Computed properties of NbW3Se2S6 (Pm)

This crystal was modelled from NbW3Te8 (Pm; itself made from WTe2 by substitution) by replacing Te by Se, then replacing 75% of the Se by S in an ordered pattern.

Structure relaxed by r2SCAN+D3(BJ) in the program VASP.

Computing times, on virtual CPUs of a shared Intel Xeon server
Method | k-points | One run
r2SCAN+D3(BJ) (VASP) | 6×10×3 | 4.4 min on 4 CPUs
r2SCAN (VASP) | 6×10×3 | 4.6 min on 4 CPUs
One run is the wall time to compute the 12-atom cell from scratch, at fixed geometry with those k-points, plus any analysis of its bands, orbitals and charges, which differs between methods.

The formation energy's elemental references include the S8 molecule. The density of states is a broadened average over interpolated bands, and can be 20% or more from the value at the Fermi level itself.

Property | r2SCAN+D3(BJ)
Formation energy (eV/atom) | −0.817
Volume per atom (Å³) | 19.18
Density of states within 0.4 eV of E_F (states/eV per atom) | 0.34

It has no band gap in r2SCAN+D3(BJ), and the states at the Fermi level are mainly W d and S p. The tight-binding model GFN1-xTB has no result, as it relaxes the crystal to another structure.

The crystal is monoclinic (Pm). Its primitive cell in extended XYZ format, in Å:
12
Lattice="-5.8429 0 -0.378 0 -3.2478 0 0.8589 0 12.181" pbc="T T T"
Nb 0.191 -1.624 6.272
Se -0.08 -1.624 10.771
Se -4.234 0 4.379
S -1.431 -1.624 4.438
S -2.954 0 10.34
S -0.614 0 7.865
S -5.037 -1.624 1.493
S -2.04 0 1.219
S -3.496 -1.624 7.281
W -5.533 0 -0.171
W -3.276 -1.624 -0.176
W -2.179 0 6.03